Computed properties of Ta5NbSb2 (P-4m2)

Ta5NbSb2 was built from Nb3Sb (Pm-3n) by replacing 83.3% of the Nb by Ta in an ordered pattern.

Method
Structure relaxed by r2SCAN in the program VASP. Relaxed separately: PBE (VASP), the machine-learned potential MACE-MPA-0 and LAK (VASP).

Computing times, on virtual CPUs of a shared server
Method | k-points | One run
r2SCAN (VASP) | 7×7×7 | 2.2 min on 2 CPUs
PBE (VASP) | 7×7×7 | 2.8 min on 1 CPU
LAK (VASP) | 7×7×7 | 3.4 min on 2 CPUs
MACE-MPA-0 | n/a | under 1 s on 1 CPU
One run is the wall time to compute the 8-atom cell from scratch, at fixed geometry with those k-points, plus any analysis of its bands, orbitals and charges, which differs between methods.

The density of states is a broadened average over interpolated bands, and can be 20% or more from the value at the Fermi level itself.

Structure
Tetragonal, P-4m2 (No. 115), with a = 5.280 Å, c = 5.266 Å
Ta 4j (0.250, 0, 0.249), 1b (1/2, 1/2, 0)
Nb 1c (1/2, 1/2, 1/2)
Sb 2g (0, 1/2, 0.251)

Properties
Property | r2SCAN | PBE | MACE-MPA-0 | LAK
Formation energy (eV/atom) | −0.187 | −0.123 | −0.130 | −0.165
Volume per atom (Å³) | 18.35 | 18.58 | 18.55 | 19.06
Bulk modulus (GPa) | n/a | n/a | 252 | n/a
Density of states within 0.4 eV of E_F (states/eV per atom) | 0.43 | 0.49 | n/a | 0.42

It has no band gap in r2SCAN, and the states at the Fermi level are mainly Ta d.

Stability
At 0 K, MACE-MPA-0 finds no imaginary vibration in a supercell of 64 atoms.